Sn3In6Te11Se (Cm)

Sn3In6Te11Se was built from SnSb2Te4 (R-3m) by replacing 8.33% of the Te by Se in an ordered pattern, then replacing Sb by In.

Method
We optimised the atoms and lattice with plane-wave r2SCAN+rVV10 in VASP, keeping the symmetry. We then ran TASK (VASP) on the result. For comparison we relaxed it with rev-vdW-DF2 (Quantum ESPRESSO).

Computing times, on virtual CPUs of a shared Intel Xeon server
Method | k-points | One run
r2SCAN+rVV10 (VASP) | 5×5×2 | not given
rev-vdW-DF2 (Quantum ESPRESSO) | 5×5×2 | 10 min on 16 CPUs
TASK (VASP) | 5×5×2 | not given
One run is the wall time to compute the 21-atom cell from scratch, at fixed geometry with those k-points, plus any analysis of its bands, orbitals and charges, which differs between methods.

TASK is a meta-GGA for band gaps, whose exchange depends strongly on the kinetic energy density, with LDA correlation. The density of states is a broadened average over interpolated bands, and can be 20% or more from the value at the Fermi level itself.

Properties
Formation energy (eV/atom): r2SCAN+rVV10 gives −0.364, rev-vdW-DF2 gives −0.279
Volume per atom (Å³): r2SCAN+rVV10 gives 31.14, rev-vdW-DF2 gives 30.91
Density of states within 0.4 eV of E_F (states/eV per atom): r2SCAN+rVV10 gives 0.26, rev-vdW-DF2 gives 0.34, TASK gives 0.20

It has no band gap in r2SCAN+rVV10.

Structure
data_Sn3In6Te11Se
_symmetry_space_group_name_H-M 'Cm'
_symmetry_Int_Tables_number 8
_cell_length_a 7.415
_cell_length_b 12.846
_cell_length_c 13.95
_cell_angle_alpha 90
_cell_angle_beta 100.2
_cell_angle_gamma 90
loop_
_atom_site_label
_atom_site_fract_x
_atom_site_fract_y
_atom_site_fract_z
Sn1 0.0032 0 0.0021
Sn2 0.0013 0.3335 0.0002
In1 0.4325 0.3402 0.283
In2 0.4117 0 0.2838
In3 0.0695 0.1674 0.7189
In4 0.5716 0 0.7189
Se1 0.1233 0 0.3771
Te1 0.127 0.3331 0.3866
Te2 0.3671 0.1658 0.612
Te3 0.8698 0 0.6119
Te4 0.2922 0 0.8649
Te5 0.2921 0.3334 0.8643
Te6 0.216 0.1662 0.1371
Te7 0.7175 0 0.137